Crystal record: Sr3Ga2O5Cl2 (I4/mmm)

Sr3Ga2O5Cl2 was built from Ca3Ga2O5Cl2 (I4/mmm; itself made from Sr3Fe2O5Cl2 by substitution) by replacing Ca by Sr.

Structure relaxed by PBE+D3(BJ) in the program VASP. Also run on that structure: r2SCAN+D3(BJ) (VASP).

Computing times, on virtual CPUs of a shared server
Method | k-points | One run
PBE+D3(BJ) (VASP) | 8×8×8 | 5.3 min on 2 CPUs
r2SCAN+D3(BJ) (VASP) | 8×8×8 | 3.5 min on 6 CPUs
One run is the wall time to compute the 12-atom cell from scratch, at fixed geometry with those k-points, plus any analysis of its bands, orbitals and charges, which differs between methods.

data_Sr3Ga2O5Cl2
_symmetry_space_group_name_H-M 'I4/mmm'
_symmetry_Int_Tables_number 139
_cell_length_a 3.919
_cell_length_b 3.919
_cell_length_c 24.029
_cell_angle_alpha 90
_cell_angle_beta 90
_cell_angle_gamma 90
loop_
_atom_site_label
_atom_site_fract_x
_atom_site_fract_y
_atom_site_fract_z
O1 0 0.5 0.0905
O2 0 0 0
Cl1 0 0 0.2055
Sr1 0 0 0.3424
Sr2 0 0 0.5
Ga1 0 0 0.0782

Ga has 5 O at 1.88 to 1.98 Å.

Property | Method and value
Band gap (eV) | PBE+D3(BJ) gives 1.74, r2SCAN+D3(BJ) gives 2.40
Formation energy (eV/atom) | PBE+D3(BJ) gives −2.491
Volume per atom (Å³) | PBE+D3(BJ) gives 15.37
Harmonic-mean electron mass (m_e) | PBE+D3(BJ) gives 0.318, r2SCAN+D3(BJ) gives 0.350
Harmonic-mean hole mass (m_e) | PBE+D3(BJ) gives 1.49, r2SCAN+D3(BJ) gives 1.49

In PBE+D3(BJ) the gap is indirect; the valence edge is mainly O p.